Relaxed structures: Sn2GeC

Biaxial strain was applied to Sn2GeC in the (001) plane. Positive strain is tensile. Indices refer to the conventional cell of the ordered crystal (I212121). The atoms and the rest of the lattice relaxed, so that the only stress is the imposed one.

Sn2GeC (I212121), +1.2% biaxial strain in the (001) plane, relaxed in PBEsol (GPAW):
{"group": "I2_12_12_1", "cell": {"a": 5.623, "b": 5.778, "c": 10.407}, "sites": [["C", "4c", 0, 0.25, 0.6115], ["Ge", "4b", 0.25, 0.412, 0.5], ["Sn", "4a", 0.1616, 0, 0.75], ["Sn", "4c", 0, 0.25, 0.1147]]}

Sn2GeC (I212121), +2.4% biaxial strain in the (001) plane, relaxed in PBEsol (GPAW):
{"group": "I2_12_12_1", "cell": {"a": 5.689, "b": 5.847, "c": 10.234}, "sites": [["C", "4c", 0, 0.25, 0.6114], ["Ge", "4b", 0.25, 0.4117, 0.5], ["Sn", "4a", 0.1619, 0, 0.75], ["Sn", "4c", 0, 0.25, 0.1143]]}

Sn2GeC (I212121), +3.6% biaxial strain in the (001) plane, relaxed in PBEsol (GPAW):
{"group": "I2_12_12_1", "cell": {"a": 5.756, "b": 5.915, "c": 10.044}, "sites": [["C", "4c", 0, 0.25, 0.6112], ["Ge", "4b", 0.25, 0.4113, 0.5], ["Sn", "4a", 0.162, 0, 0.75], ["Sn", "4c", 0, 0.25, 0.1137]]}

Sn2GeC (I212121), +3.6% biaxial strain in the (001) plane, other dimensions held, relaxed in PBEsol (GPAW):
{"group": "I2_12_12_1", "cell": {"a": 5.756, "b": 5.915, "c": 10.565}, "sites": [["C", "4c", 0, 0.25, 0.6118], ["Ge", "4b", 0.25, 0.4114, 0.5], ["Sn", "4a", 0.1624, 0, 0.75], ["Sn", "4c", 0, 0.25, 0.1148]]}
